Relaxed structures: WMoSi4

A uniaxial stress strained WMoSi4 along [001]. Positive strain is tensile. Indices refer to the conventional cell of the ordered crystal (C2/m). On the tetragonal axes of the simpler crystal in which Mo and W aren't told apart, [001] is of the type <100>. The atoms and the rest of the lattice relaxed, so that the only stress is the imposed one.

WMoSi4 (C2/m), -3% uniaxial strain along [001], relaxed in PBEsol (VASP):
{"group": "C2/m", "cell": {"a": 8.445, "b": 3.225, "c": 6.204, "beta": 111.55}, "sites": [["Mo", "2c", 0, 0, 0.5], ["Si", "4i", 0.1653, 0.5, 0.3333], ["Si", "4i", 0.1656, 0.5, 0.8321], ["W", "2a", 0, 0, 0]]}

WMoSi4 (C2/m), -1.5% uniaxial strain along [001], relaxed in PBEsol (VASP):
{"group": "C2/m", "cell": {"a": 8.447, "b": 3.211, "c": 6.3, "beta": 111.89}, "sites": [["Mo", "2c", 0, 0, 0.5], ["Si", "4i", 0.1653, 0.5, 0.3332], ["Si", "4i", 0.1655, 0.5, 0.8321], ["W", "2a", 0, 0, 0]]}

WMoSi4 (C2/m), +1.5% uniaxial strain along [001], relaxed in PBEsol (VASP):
{"group": "C2/m", "cell": {"a": 8.454, "b": 3.186, "c": 6.492, "beta": 112.58}, "sites": [["Mo", "2c", 0, 0, 0.5], ["Si", "4i", 0.1652, 0.5, 0.333], ["Si", "4i", 0.1652, 0.5, 0.8321], ["W", "2a", 0, 0, 0]]}

WMoSi4 (C2/m), +3% uniaxial strain along [001], relaxed in PBEsol (VASP):
{"group": "C2/m", "cell": {"a": 8.459, "b": 3.174, "c": 6.588, "beta": 112.92}, "sites": [["Mo", "2c", 0, 0, 0.5], ["Si", "4i", 0.165, 0.5, 0.8321], ["Si", "4i", 0.165, 0.5, 0.3329], ["W", "2a", 0, 0, 0]]}

WMoSi4 (C2/m), +3% uniaxial strain along [001], other dimensions held, relaxed in PBEsol (VASP):
{"group": "C2/m", "cell": {"a": 8.487, "b": 3.198, "c": 6.588, "beta": 112.84}, "sites": [["Mo", "2c", 0, 0, 0.5], ["Si", "4i", 0.1649, 0.5, 0.3328], ["Si", "4i", 0.1649, 0.5, 0.8321], ["W", "2a", 0, 0, 0]]}
